Relaxed structures: SrRh6SbAs3

One point defect at a time was put into SrRh6SbAs3: Sb-on-Rh antisite (11-fold site); Sr interstitial. The perfect cell has 33 atoms. Its lattice was held, and the atoms relaxed.

A neutral Sb-on-Rh antisite (11-fold site) in SrRh6SbAs3 (P-6m2), 33-atom cell, relaxed in r2SCAN:
33
Lattice="3.6802 6.3742 -3.8817 3.6802 -6.3742 -3.8817 -7.3603 0 -3.8817" pbc="T T T"
Sb -1.51 -3.378 -7.763
Sr -0.018 -0.002 -7.76
Rh 3.726 0.441 -7.756
Rh -2.199 2.926 -7.771
Rh 1.271 -3.381 -7.733
As -5.264 1.071 -5.993
As -3.547 3.998 -5.982
Rh -3.605 -3.866 -5.903
Rh -2.156 -1.307 -5.943
Rh 2.164 -1.163 -5.939
As -2.107 1.199 -5.855
As 1.588 -5.149 -5.79
As 5.31 1.184 -5.822
As 2.093 1.259 -5.848
Rh -0.003 2.502 -5.84
As 3.637 3.932 -5.797
Rh -1.441 5.082 -5.822
Rh 1.512 5.126 -5.805
As -1.555 -5.302 -5.663
Rh 3.733 -3.854 -5.702
As 0.121 -2.351 -5.652
Rh -5.271 -1.293 -5.706
Rh 5.225 -1.319 -5.742
Rh 3.743 0.537 -3.989
Sr 3.673 -6.358 -3.885
Rh -1.373 -3.454 -3.916
Sb -3.602 -2.112 -3.91
Sb 3.363 -1.941 -3.882
Sr -0.092 0.053 -3.882
Rh -3.797 0.59 -3.912
Sb 0.029 4.175 -3.853
Rh 1.407 -3.51 -3.774
Rh 2.304 2.916 -3.848

A neutral Sb-on-Rh antisite (11-fold site) in SrRh6SbAs3 (P-6m2), 33-atom cell, relaxed in PBEsol:
33
Lattice="3.6516 6.3247 -3.8665 3.6516 -6.3247 -3.8665 -7.3031 0 -3.8665" pbc="T T T"
Sb -1.484 -3.359 -7.733
Rh 1.283 -3.36 -7.711
Sr -0.02 0 -7.725
Rh 3.696 0.443 -7.72
Rh -2.187 2.902 -7.746
As -5.218 1.071 -5.968
As -3.529 3.966 -5.958
Rh -3.591 -3.834 -5.866
Rh -2.144 -1.281 -5.901
Rh 2.152 -1.16 -5.913
As 1.56 -5.105 -5.778
As -2.102 1.201 -5.821
As 5.262 1.179 -5.8
As 2.089 1.251 -5.823
Rh -0.001 2.482 -5.818
As 3.613 3.89 -5.777
Rh -1.43 5.042 -5.8
Rh 1.501 5.085 -5.781
Rh 3.689 -3.828 -5.699
Rh -5.222 -1.284 -5.687
Rh 5.177 -1.298 -5.733
As -1.548 -5.252 -5.642
As 0.115 -2.341 -5.631
Rh 3.711 0.533 -3.964
Sr 3.642 -6.307 -3.874
Rh -1.364 -3.43 -3.901
Sb -3.576 -2.096 -3.89
Sb 3.357 -1.938 -3.867
Sr -0.084 0.048 -3.867
Rh -3.752 0.569 -3.888
Rh 1.393 -3.48 -3.769
Rh 2.288 2.896 -3.832
Sb 0.027 4.145 -3.843

A neutral Sr interstitial in SrRh6SbAs3 (P-6m2), 33-atom cell, relaxed in r2SCAN:
34
Lattice="3.6802 6.3742 -3.8817 3.6802 -6.3742 -3.8817 -7.3603 0 -3.8817" pbc="T T T"
Sr -3.138 -5.282 -7.821
Rh 2.206 2.909 -7.763
Sb -0.213 4.306 -7.763
Sr -0.096 -0.071 -7.73
Rh 3.708 0.422 -7.704
Rh -2.452 2.885 -7.673
Sb -3.747 -2.179 -7.641
Rh -1.3 -3.224 -7.519
As -5.153 1.134 -6.11
Rh 3.69 -3.808 -5.993
As 3.665 3.779 -6.033
Rh 1.428 5.092 -6.04
As 2.033 1.098 -5.946
Rh -0.088 2.462 -5.934
As 1.607 -5.205 -5.838
Rh -5.357 -1.271 -5.814
Rh 2.169 -1.319 -5.822
As 5.253 1.111 -5.807
As -2.161 1.181 -5.822
Rh -1.635 5.175 -5.831
As 0.008 -2.409 -5.7
Rh 5.085 -1.391 -5.652
Rh -2.233 -1.254 -5.711
As -1.498 -5.163 -5.612
Rh -3.754 -3.883 -5.605
As -3.616 3.796 -5.535
Rh 2.084 2.638 -4.126
Rh 3.708 0.398 -3.956
Rh -3.783 0.581 -3.972
Sb -0.044 4.235 -4.004
Rh 1.431 -3.521 -3.941
Sr -0.044 0.019 -3.915
Rh -2.228 2.864 -3.806
Sr 2.948 5.259 -3.824

A neutral Sr interstitial in SrRh6SbAs3 (P-6m2), 33-atom cell, relaxed in PBEsol:
34
Lattice="3.6516 6.3247 -3.8665 3.6516 -6.3247 -3.8665 -7.3031 0 -3.8665" pbc="T T T"
Sr -3.124 -5.244 -7.792
Sr -0.088 -0.079 -7.705
Rh 3.68 0.422 -7.679
Rh -2.432 2.861 -7.662
Rh 2.19 2.886 -7.733
Sb -0.208 4.271 -7.733
Sb -3.72 -2.165 -7.605
Rh -1.297 -3.211 -7.498
As -5.11 1.148 -6.064
Rh 3.661 -3.778 -5.969
As 3.635 3.737 -5.992
Rh 1.424 5.05 -6.015
As 2.021 1.09 -5.92
Rh -0.082 2.44 -5.912
As 1.582 -5.159 -5.82
Rh -5.316 -1.253 -5.783
Rh 2.159 -1.313 -5.8
As 5.202 1.11 -5.779
As -2.141 1.17 -5.8
Rh -1.63 5.131 -5.817
As 0.009 -2.395 -5.679
Rh -2.212 -1.248 -5.688
As -1.476 -5.116 -5.607
Rh -3.718 -3.857 -5.584
Rh 5.045 -1.381 -5.631
As -3.607 3.752 -5.536
Rh 2.075 2.63 -4.101
Sb -0.042 4.205 -3.995
Rh 1.418 -3.497 -3.921
Sr -0.033 0.016 -3.894
Rh 3.672 0.394 -3.935
Rh -3.751 0.576 -3.937
Rh -2.214 2.848 -3.799
Sr 2.921 5.229 -3.808
